Relaxed structures: SnSi3C4

One point defect at a time was put into SnSi3C4: Si-on-C antisite; Sn vacancy; Sn-on-Si antisite. The perfect cell has 64 atoms. Its lattice was held, and the atoms relaxed.

A neutral Si-on-C antisite in SnSi3C4 (P-43m), 64-atom cell, relaxed in r2SCAN:
{"group": "R3m", "cell": {"a": 12.798, "c": 15.674}, "sites": [["C", "3a", 0, 0, 0.4901], ["C", "9b", 0, 0.5, 0.4911], ["C", "9b", 0.0891, 0.1781, 0.6695], ["C", "9b", 0.0915, 0.183, 0.1719], ["C", "9b", 0.1547, 0.0774, 0.336], ["C", "9b", 0.158, 0.079, 0.8344], ["C", "9b", 0.1667, 0.3334, 0.3235], ["C", "18c", 0.0826, 0.403, 0.6703], ["C", "18c", 0.0904, 0.4114, 0.1696], ["Si", "3a", 0, 0, 0.9906], ["Si", "9b", 0.0835, 0.167, 0.7916], ["Si", "9b", 0.0841, 0.1681, 0.292], ["Si", "9b", 0.1664, 0.0832, 0.4577], ["Si", "9b", 0.1901, 0.095, 0.9557], ["Si", "18c", 0.0823, 0.4156, 0.7922], ["Si", "18c", 0.0869, 0.4172, 0.2915], ["Sn", "3a", 0, 0, 0.1387], ["Sn", "3a", 0, 0, 0.6243], ["Sn", "9b", 0.0011, 0.5006, 0.6253], ["Sn", "9b", 0.0026, 0.5013, 0.1231]]}

A neutral Si-on-C antisite in SnSi3C4 (P-43m), 64-atom cell, relaxed in LDA:
{"group": "R3m", "cell": {"a": 12.705, "c": 15.56}, "sites": [["C", "3a", 0, 0, 0.4901], ["C", "9b", 0, 0.5, 0.4912], ["C", "9b", 0, 0.5, 0.9901], ["C", "9b", 0.0891, 0.1781, 0.6696], ["C", "9b", 0.0915, 0.1831, 0.1718], ["C", "9b", 0.1547, 0.0773, 0.3359], ["C", "9b", 0.158, 0.079, 0.8345], ["C", "18c", 0.0824, 0.4029, 0.6704], ["C", "18c", 0.0904, 0.4114, 0.1696], ["Si", "3a", 0, 0, 0.9901], ["Si", "9b", 0.0835, 0.167, 0.7917], ["Si", "9b", 0.084, 0.168, 0.292], ["Si", "9b", 0.1664, 0.0832, 0.4576], ["Si", "9b", 0.1908, 0.0954, 0.9556], ["Si", "18c", 0, 0.251, 0.1255], ["Si", "18c", 0.087, 0.4173, 0.2914], ["Sn", "3a", 0, 0, 0.1388], ["Sn", "3a", 0, 0, 0.6243], ["Sn", "9b", 0.0012, 0.5006, 0.6254], ["Sn", "9b", 0.0027, 0.5013, 0.123]]}

A neutral Si-on-C antisite in SnSi3C4 (P-43m), 64-atom cell, relaxed in r2SCAN+D3(BJ):
{"group": "R3m", "cell": {"a": 12.759, "c": 15.627}, "sites": [["C", "3a", 0, 0, 0.4901], ["C", "9b", 0, 0.5, 0.4911], ["C", "9b", 0.0891, 0.1782, 0.6695], ["C", "9b", 0.0915, 0.1831, 0.1718], ["C", "9b", 0.1547, 0.0773, 0.336], ["C", "9b", 0.1579, 0.079, 0.8344], ["C", "9b", 0.1667, 0.3334, 0.3235], ["C", "18c", 0.0825, 0.4029, 0.6703], ["C", "18c", 0.0904, 0.4114, 0.1696], ["Si", "3a", 0, 0, 0.9905], ["Si", "9b", 0.0835, 0.167, 0.7916], ["Si", "9b", 0.0841, 0.1681, 0.292], ["Si", "9b", 0.1664, 0.0832, 0.4577], ["Si", "9b", 0.1902, 0.0951, 0.9557], ["Si", "18c", 0.0823, 0.4156, 0.7922], ["Si", "18c", 0.0869, 0.4173, 0.2915], ["Sn", "3a", 0, 0, 0.1387], ["Sn", "3a", 0, 0, 0.6243], ["Sn", "9b", 0.0012, 0.5006, 0.6254], ["Sn", "9b", 0.0026, 0.5013, 0.123]]}

A neutral Sn vacancy in SnSi3C4 (P-43m), 64-atom cell, spin-polarized, relaxed in r2SCAN:
{"group": "P-43m", "cell": {"a": 9.049}, "sites": [["C", "4e", 0.1343, 0.1343, 0.1343], ["C", "4e", 0.3659, 0.3659, 0.6341], ["C", "12i", 0.1336, 0.3644, 0.3644], ["C", "12i", 0.1345, 0.1345, 0.6336], ["Si", "12i", 0.003, 0.2466, 0.7534], ["Si", "12i", 0.2496, 0.2496, 0.4993], ["Sn", "1b", 0.5, 0.5, 0.5], ["Sn", "3c", 0, 0.5, 0.5], ["Sn", "3d", 0, 0, 0.5]]}

A neutral Sn vacancy in SnSi3C4 (P-43m), 64-atom cell, spin-polarized, relaxed in LDA:
{"group": "P-43m", "cell": {"a": 8.984}, "sites": [["C", "4e", 0.134, 0.134, 0.134], ["C", "4e", 0.3659, 0.3659, 0.6341], ["C", "12i", 0.1335, 0.3643, 0.3643], ["C", "12i", 0.1345, 0.1345, 0.6335], ["Si", "12i", 0.003, 0.2465, 0.7535], ["Si", "12i", 0.2496, 0.2496, 0.4993], ["Sn", "1b", 0.5, 0.5, 0.5], ["Sn", "3c", 0, 0.5, 0.5], ["Sn", "3d", 0, 0, 0.5]]}

A neutral Sn vacancy in SnSi3C4 (P-43m), 64-atom cell, spin-polarized, relaxed in r2SCAN+D3(BJ):
{"group": "P-43m", "cell": {"a": 9.022}, "sites": [["C", "4e", 0.1338, 0.1338, 0.1338], ["C", "4e", 0.3658, 0.3658, 0.6342], ["C", "12i", 0.1336, 0.3643, 0.3643], ["C", "12i", 0.1345, 0.1345, 0.6336], ["Si", "12i", 0.0031, 0.2465, 0.7535], ["Si", "12i", 0.2496, 0.2496, 0.4993], ["Sn", "1b", 0.5, 0.5, 0.5], ["Sn", "3c", 0, 0.5, 0.5], ["Sn", "3d", 0, 0, 0.5]]}

A neutral Sn-on-Si antisite in SnSi3C4 (P-43m), 64-atom cell, relaxed in r2SCAN:
{"group": "P-42m", "cell": {"a": 9.049, "c": 9.049}, "sites": [["C", "4n", 0.1161, 0.1161, 0.1341], ["C", "4n", 0.1285, 0.1285, 0.6492], ["C", "4n", 0.3843, 0.3843, 0.134], ["C", "4n", 0.3857, 0.3857, 0.6347], ["C", "8o", 0.1154, 0.3841, 0.3655], ["C", "8o", 0.1162, 0.3867, 0.8678], ["Si", "1a", 0, 0, 0], ["Si", "1b", 0.5, 0.5, 0.5], ["Si", "1d", 0.5, 0.5, 0], ["Si", "2e", 0, 0.5, 0], ["Si", "2f", 0, 0.5, 0.5], ["Si", "8o", 0.0013, 0.2536, 0.7541], ["Si", "8o", 0.2503, 0.4996, 0.2495], ["Sn", "1c", 0, 0, 0.5], ["Sn", "4n", 0.2504, 0.2504, 0.9997], ["Sn", "4n", 0.2531, 0.2531, 0.4998]]}

A neutral Sn-on-Si antisite in SnSi3C4 (P-43m), 64-atom cell, relaxed in LDA:
{"group": "P-42m", "cell": {"a": 8.984, "c": 8.984}, "sites": [["C", "4n", 0.1161, 0.1161, 0.1341], ["C", "4n", 0.1284, 0.1284, 0.6489], ["C", "4n", 0.3843, 0.3843, 0.134], ["C", "4n", 0.3858, 0.3858, 0.6347], ["C", "8o", 0.1154, 0.3842, 0.3655], ["C", "8o", 0.1162, 0.3867, 0.8678], ["Si", "1a", 0, 0, 0], ["Si", "1b", 0.5, 0.5, 0.5], ["Si", "1d", 0.5, 0.5, 0], ["Si", "2e", 0, 0.5, 0], ["Si", "2f", 0, 0.5, 0.5], ["Si", "8o", 0.0011, 0.2536, 0.754], ["Si", "8o", 0.2504, 0.4997, 0.2495], ["Sn", "1c", 0, 0, 0.5], ["Sn", "4n", 0.2504, 0.2504, 0.9996], ["Sn", "4n", 0.2532, 0.2532, 0.4997]]}

A neutral Sn-on-Si antisite in SnSi3C4 (P-43m), 64-atom cell, relaxed in r2SCAN+D3(BJ):
{"group": "P-42m", "cell": {"a": 9.022, "c": 9.022}, "sites": [["C", "4n", 0.1142, 0.1142, 0.6347], ["C", "4n", 0.1157, 0.1157, 0.1341], ["C", "4n", 0.3715, 0.3715, 0.6492], ["C", "4n", 0.384, 0.384, 0.1341], ["C", "8o", 0.1133, 0.3838, 0.8678], ["C", "8o", 0.1158, 0.3847, 0.3655], ["Si", "1a", 0, 0, 0], ["Si", "1c", 0, 0, 0.5], ["Si", "1d", 0.5, 0.5, 0], ["Si", "2e", 0, 0.5, 0], ["Si", "2f", 0, 0.5, 0.5], ["Si", "8o", 0.0003, 0.2497, 0.2495], ["Si", "8o", 0.2464, 0.4987, 0.7541], ["Sn", "1b", 0.5, 0.5, 0.5], ["Sn", "4n", 0.2468, 0.2468, 0.4997], ["Sn", "4n", 0.2496, 0.2496, 0.9997]]}
